Relaxed structures: MgZnSe2

In strained MgZnSe2, one Mg atom in 8 was replaced by Na or Cu. All runs used one cell of 32 atoms, in which the atoms and the lattice normal to the strained plane relaxed.

MgZnSe2 (P63mc), under +1.2% of biaxial strain in the (0001) plane (on the ordered crystal's own axes), relaxed in PBE (VASP):
{"group": "P6_3mc", "cell": {"a": 4.197, "c": 13.449}, "sites": [["Mg", "2a", 0, 0, 0.0017], ["Se", "2a", 0, 0, 0.3079], ["Se", "2b", "1/3", "2/3", 0.5652], ["Zn", "2b", "1/3", "2/3", 0.7502]]}

Na substituting for Mg in MgZnSe2 (P63mc), under +1.2% of biaxial strain in the (0001) plane (on the ordered crystal's own axes), 1 in 8, spin-polarized, relaxed in PBE (VASP):
{"group": "P3m1", "cell": {"a": 8.395, "c": 13.604}, "sites": [["Mg", "1a", 0, 0, 0.9979], ["Mg", "3d", 0.0007, 0.5004, 0.9975], ["Mg", "3d", 0.5013, 0.0026, 0.5006], ["Na", "1a", 0, 0, 0.5024], ["Se", "1a", 0, 0, 0.1921], ["Se", "1a", 0, 0, 0.7047], ["Se", "1b", "1/3", "2/3", 0.9331], ["Se", "1c", "2/3", "1/3", 0.4327], ["Se", "3d", 0.1768, 0.3535, 0.4276], ["Se", "3d", 0.3345, 0.1673, 0.937], ["Se", "3d", 0.5007, 0.0015, 0.6932], ["Se", "3d", 0.5008, 0.0016, 0.1891], ["Zn", "1b", "1/3", "2/3", 0.749], ["Zn", "1c", "2/3", "1/3", 0.2487], ["Zn", "3d", 0.1687, 0.3374, 0.2478], ["Zn", "3d", 0.3309, 0.1654, 0.7536]]}

Cu substituting for Mg in MgZnSe2 (P63mc), under +1.2% of biaxial strain in the (0001) plane (on the ordered crystal's own axes), 1 in 8, spin-polarized, relaxed in PBE (VASP):
{"group": "P3m1", "cell": {"a": 8.395, "c": 13.368}, "sites": [["Cu", "1a", 0, 0, 0.5024], ["Mg", "1a", 0, 0, 0.9969], ["Mg", "3d", 0.0001, 0.5, 0.9983], ["Mg", "3d", 0.0008, 0.5004, 0.4969], ["Se", "1a", 0, 0, 0.1912], ["Se", "1a", 0, 0, 0.6854], ["Se", "1b", "1/3", "2/3", 0.9351], ["Se", "1c", "2/3", "1/3", 0.4349], ["Se", "3d", 0.0004, 0.5002, 0.6915], ["Se", "3d", 0.0009, 0.5005, 0.1936], ["Se", "3d", 0.159, 0.318, 0.4377], ["Se", "3d", 0.3334, 0.1667, 0.934], ["Zn", "1b", "1/3", "2/3", 0.7491], ["Zn", "1c", "2/3", "1/3", 0.2496], ["Zn", "3d", 0.1652, 0.3305, 0.2523], ["Zn", "3d", 0.331, 0.1655, 0.7476]]}
